Computed properties of Ta2NbVW2Mo2 (Cmcm)

This crystal was modelled from TaNbWMo (P4mm) by rearranging the Nb and Ta atoms into a pattern of space group Cmmm, then replacing 50% of the Nb by V in an ordered pattern.

How was it computed?
r2SCAN: meta-GGA DFT (VASP), gave the structure
PBEsol: plane-wave DFT (VASP), relaxed for itself
PET-MAD-S 1.6: machine-learned potential, relaxed for itself

Computing times, on virtual CPUs of a shared Intel Xeon server
Method | k-points | One run
r2SCAN (VASP) | 5×5×5 | not given
r2SCAN (GPAW) | 5×5×5 | 30 min on 8 CPUs
PBEsol (VASP) | 5×5×5 | not given
TPSS (VASP) | 5×5×5 | not given
TM (VASP) | 5×5×5 | not given
PET-MAD-S 1.6 | n/a | under 1 s on 1 CPU
One run is the wall time to compute the 16-atom cell from scratch, at fixed geometry with those k-points, plus any analysis of its bands, orbitals and charges, which differs between methods.

The density of states is a broadened average over interpolated bands, and can be 20% or more from the value at the Fermi level itself.

Where are the atoms?
The crystal is orthorhombic (Cmcm). Its primitive cell in extended XYZ format, in Å:
16
Lattice="-6.377 0 0 0 6.3804 0 0 3.1902 -6.379" pbc="T T T"
V 0 3.19 -3.188
V -3.189 3.19 -0.008
Nb -3.189 3.19 -3.208
Nb 0 6.38 -6.367
Ta 0 6.38 -3.189
Ta -3.189 6.38 -3.213
Ta 0 3.19 -6.363
Ta -3.189 6.38 -0.007
Mo -1.594 4.785 -4.788
Mo -4.783 4.785 -4.788
Mo -1.594 7.975 -4.788
Mo -4.783 7.975 -4.788
W -1.594 4.744 -1.598
W -4.783 4.744 -1.598
W -1.594 1.636 -1.598
W -4.783 1.636 -1.598

What does the calculation predict?
Method | Formation energy (eV/atom) | Volume per atom (Å³) | Bulk modulus (GPa) | Density of states within 0.4 eV of E_F (states/eV per atom)
r2SCAN | −0.093 | 16.22 | n/a | 0.75
PBEsol | −0.094 | 15.89 | n/a | 0.74
PET-MAD-S 1.6 | −0.083 | 16.32 | 179 | n/a

It has no band gap in r2SCAN.

What is known of its stability?
At 0 K, PET-MAD-S 1.6 finds no imaginary vibration in a supercell of 64 atoms. Its r2SCAN energy of mixing from TaNbWMo and TaVWMo in the Cmmm structure is +12 meV/atom.